Relaxed structures: ThRhSi3

One point defect at a time was put into ThRhSi3: Si vacancy (5-fold site); Si-on-Rh antisite; Th interstitial. The perfect cell has 25 atoms. Its lattice was held, and the atoms relaxed.

A neutral Si vacancy (5-fold site) in ThRhSi3 (I4mm), 25-atom cell, relaxed in r2SCAN:
{"group": "I4", "cell": {"a": 9.528, "c": 9.667}, "sites": [["Rh", "2a", 0, 0, 0.9429], ["Rh", "8c", 0.0981, 0.7001, 0.4446], ["Si", "4b", 0, 0.5, 0.3359], ["Si", "8c", 0.0931, 0.7022, 0.688], ["Si", "8c", 0.1055, 0.1971, 0.8363], ["Si", "8c", 0.1115, 0.219, 0.3378], ["Th", "2a", 0, 0, 0.5938], ["Th", "8c", 0.0947, 0.7059, 0.1013]]}

A neutral Si vacancy (5-fold site) in ThRhSi3 (I4mm), 25-atom cell, relaxed in PBEsol:
{"group": "I4", "cell": {"a": 9.465, "c": 9.603}, "sites": [["Rh", "2a", 0, 0, 0.9462], ["Rh", "8c", 0.0978, 0.702, 0.4467], ["Si", "4b", 0, 0.5, 0.3372], ["Si", "8c", 0.0927, 0.1834, 0.33], ["Si", "8c", 0.0991, 0.6988, 0.6927], ["Si", "8c", 0.1019, 0.2009, 0.8393], ["Th", "2a", 0, 0, 0.6011], ["Th", "8c", 0.1012, 0.7011, 0.0959]]}

A neutral Si-on-Rh antisite in ThRhSi3 (I4mm), 25-atom cell, relaxed in r2SCAN:
{"group": "I4", "cell": {"a": 9.528, "c": 9.667}, "sites": [["Rh", "8c", 0.0985, 0.7027, 0.648], ["Si", "2a", 0, 0, 0.1357], ["Si", "2a", 0, 0, 0.3972], ["Si", "4b", 0, 0.5, 0.0371], ["Si", "8c", 0.0982, 0.7005, 0.8959], ["Si", "8c", 0.1, 0.199, 0.5367], ["Si", "8c", 0.1055, 0.2095, 0.03], ["Th", "2a", 0, 0, 0.7984], ["Th", "8c", 0.0942, 0.7044, 0.2955]]}

A neutral Si-on-Rh antisite in ThRhSi3 (I4mm), 25-atom cell, relaxed in PBEsol:
{"group": "I4", "cell": {"a": 9.465, "c": 9.603}, "sites": [["Rh", "8c", 0.0995, 0.7022, 0.6479], ["Si", "2a", 0, 0, 0.1428], ["Si", "2a", 0, 0, 0.399], ["Si", "4b", 0, 0.5, 0.037], ["Si", "8c", 0.0978, 0.7001, 0.8943], ["Si", "8c", 0.1005, 0.2012, 0.5369], ["Si", "8c", 0.105, 0.2073, 0.0301], ["Th", "2a", 0, 0, 0.7972], ["Th", "8c", 0.0948, 0.705, 0.295]]}

A neutral Th interstitial in ThRhSi3 (I4mm), 25-atom cell, relaxed in r2SCAN:
26
Lattice="6.3919 2.1306 4.8334 2.1306 -6.3919 -4.8334 -2.1306 6.3919 -4.8334" pbc="T T T"
Si 1.607 -0.124 -7.128
Si -0.057 2.03 -6.955
Si 4.345 -0.031 -5.632
Si -0.046 4.227 -5.535
Th 1.903 -2.197 -4.907
Th 2.124 1.52 -4.85
Rh 4.183 0.002 -3.217
Rh 0.013 4.204 -3.242
Rh 4.192 -4.303 -3.14
Rh 4.255 4.285 -3.121
Si 3.483 -2.149 -2.599
Si 1.009 2.141 -2.443
Si 6.262 0.176 -2.254
Si 4.098 2.125 -2.177
Si 2.112 4.433 -2.177
Si 2.081 -0.138 -2.121
Si 6.158 2.105 -0.723
Th 5.234 -2.094 -0.602
Si 2.183 2.325 -0.586
Th 8.47 -4.158 0.04
Th 4.179 4.355 0.098
Th 3.996 0.371 0.363
Rh 6.322 2.149 1.651
Si 6.485 0.05 2.679
Si 5.244 4.304 2.715
Si 4.194 2.09 2.757

A neutral Th interstitial in ThRhSi3 (I4mm), 25-atom cell, relaxed in PBEsol:
26
Lattice="6.3494 2.1165 4.8014 2.1165 -6.3494 -4.8014 -2.1165 6.3494 -4.8014" pbc="T T T"
Si 1.697 -0.133 -7.056
Si -0.063 2.021 -6.903
Si 4.293 -0.034 -5.601
Si -0.042 4.194 -5.508
Th 1.873 -2.201 -4.874
Th 2.107 1.531 -4.802
Rh 4.147 0.007 -3.212
Rh 0.003 4.158 -3.229
Rh 4.167 -4.283 -3.102
Rh 4.226 4.251 -3.13
Si 3.466 -2.132 -2.625
Si 0.997 2.134 -2.418
Si 6.218 0.174 -2.249
Si 4.066 2.114 -2.164
Si 2.097 4.41 -2.184
Si 2.077 -0.098 -2.075
Si 6.132 2.092 -0.721
Th 5.161 -2.079 -0.614
Si 2.16 2.297 -0.561
Th 8.409 -4.135 0.062
Th 4.14 4.317 0.091
Th 3.997 0.372 0.363
Rh 6.282 2.15 1.645
Si 6.439 0.047 2.653
Si 4.166 2.071 2.749
Si 5.191 4.268 2.708
